Relaxed structures: SnSiN2

Hydrostatic pressure was applied to SnSiN2. The atoms and the lattice relaxed at each pressure.

SnSiN2 (Ima2), at 5 GPa, relaxed in r2SCAN:
{"group": "Ima2", "cell": {"a": 5.434, "b": 7.402, "c": 4.861}, "sites": [["N", "4a", 0, 0, 0.117], ["N", "4b", 0.25, 0.1563, 0.5937], ["Si", "4b", 0.25, 0.1296, 0.2442], ["Sn", "4b", 0.25, 0.6222, 0.2952]]}

SnSiN2 (Ima2), at 5 GPa, relaxed in PBEsol:
{"group": "Ima2", "cell": {"a": 5.409, "b": 7.372, "c": 4.865}, "sites": [["N", "4a", 0, 0, 0.6167], ["N", "4b", 0.25, 0.6545, 0.5959], ["Si", "4b", 0.25, 0.6293, 0.2448], ["Sn", "4b", 0.25, 0.1247, 0.2926]]}

SnSiN2 (Ima2), at 10 GPa, relaxed in r2SCAN:
{"group": "Ima2", "cell": {"a": 5.381, "b": 7.329, "c": 4.815}, "sites": [["N", "4a", 0, 0, 0.6156], ["N", "4b", 0.25, 0.6544, 0.5964], ["Si", "4b", 0.25, 0.6293, 0.2446], ["Sn", "4b", 0.25, 0.1248, 0.2935]]}

SnSiN2 (Ima2), at 10 GPa, relaxed in PBEsol:
{"group": "Ima2", "cell": {"a": 5.356, "b": 7.298, "c": 4.819}, "sites": [["N", "4a", 0, 0, 0.6152], ["N", "4b", 0.25, 0.6526, 0.5985], ["Si", "4b", 0.25, 0.6291, 0.2452], ["Sn", "4b", 0.25, 0.1274, 0.2911]]}

SnSiN2 (Ima2), at 20 GPa, relaxed in r2SCAN:
{"group": "Ima2", "cell": {"a": 5.291, "b": 7.211, "c": 4.736}, "sites": [["N", "4a", 0, 0, 0.6133], ["N", "4b", 0.25, 0.6516, 0.6008], ["Si", "4b", 0.25, 0.6289, 0.2453], ["Sn", "4b", 0.25, 0.1291, 0.2905]]}

SnSiN2 (Ima2), at 20 GPa, relaxed in PBEsol:
{"group": "Ima2", "cell": {"a": 5.263, "b": 7.181, "c": 4.735}, "sites": [["N", "4a", 0, 0, 0.6125], ["N", "4b", 0.25, 0.6498, 0.6036], ["Si", "4b", 0.25, 0.6287, 0.2463], ["Sn", "4b", 0.25, 0.1318, 0.2875]]}
